TaBi2SbO10 (P4mm)

This crystal was modelled from TaNb2VO10 (P4mm; itself made from Ta2O5 by substitution) by replacing V by Sb, then replacing Nb by Bi.

How was it computed?
VASP relaxed the cell in PBEsol, with PBE PAW potentials (O, Sb, Ta_pv, Bi_d), a 520 eV cutoff, Gaussian smearing of 0.1 eV. A copy was also relaxed with the machine-learned potential MACE-MPA-0.

Computing times, on virtual CPUs of a shared server
Method | k-points | One run
PBEsol (VASP) | 6×6×4 | 3.1 min on 6 CPUs
MACE-MPA-0 | n/a | under 1 s on 1 CPU
One run is the wall time to compute the 14-atom cell from scratch, at fixed geometry with those k-points, plus any analysis of its bands, orbitals and charges, which differs between methods.

A machine-learned potential finds that this structure, once disturbed, distorts and gains at least 137 meV per atom. The density of states is a broadened average over interpolated bands, and can be 20% or more from the value at the Fermi level itself.

Where are the atoms?
The crystal is tetragonal (P4mm). Its primitive cell in fractional coordinates:
a, b, c = 5.448, 5.448, 9.794 Å; α, β, γ = 90°, 90°, 90°
O 0 0 0.0212
O 0.7495 0.2505 0.2535
O 0.2505 0.7495 0.2535
O 0.2467 0.2467 0.7423
O 0.2505 0.2505 0.2535
O 0.5 0.5 0.4801
O 0.2467 0.7533 0.7423
O 0.7533 0.2467 0.7423
O 0.7495 0.7495 0.2535
O 0.7533 0.7533 0.7423
Sb 0 0 0.2146
Bi 0 0 0.8127
Bi 0.5 0.5 0.6943
Ta 0.5 0.5 0.2941

What does the calculation predict?
Property | PBEsol | MACE-MPA-0
Formation energy (eV/atom) | −1.162 | −1.322
Volume per atom (Å³) | 20.76 | 22.61
Density of states within 0.4 eV of E_F (states/eV per atom) | 0.24 | n/a

It has no band gap in PBEsol, and the states at the Fermi level are mainly O p.

What is known of its stability?
At 0 K, MACE-MPA-0 finds it unstable, with imaginary vibration at the zone centre (down to 142i cm⁻¹).